Relaxed structures: Ge3N4

One point defect at a time was put into Ge3N4: N vacancy; Ge vacancy (6-fold site); Ge vacancy (4-fold site). The perfect cell has 28 atoms. Its lattice was held, and the atoms relaxed.

A neutral Ge vacancy (6-fold site) in Ge3N4 (Fd-3m), 28-atom cell, relaxed in PBEsol (VASP):
{"group": "P2/m", "cell": {"a": 5.819, "b": 5.819, "c": 8.23, "beta": 90.0}, "sites": [["Ge", "1d", 0.5, 0, 0], ["Ge", "1f", 0, 0.5, 0.5], ["Ge", "1h", 0.5, 0.5, 0.5], ["Ge", "2m", 0.2524, 0, 0.625], ["Ge", "2n", 0.2608, 0.5, 0.8702], ["Ge", "4o", 0.2374, 0.2459, 0.2441], ["N", "2m", 0.0137, 0, 0.2498], ["N", "2m", 0.4784, 0, 0.2415], ["N", "2n", 0.012, 0.5, 0.2559], ["N", "2n", 0.4777, 0.5, 0.2633], ["N", "4o", 0.2494, 0.2664, 0.492], ["N", "4o", 0.2761, 0.248, 0.0077]]}
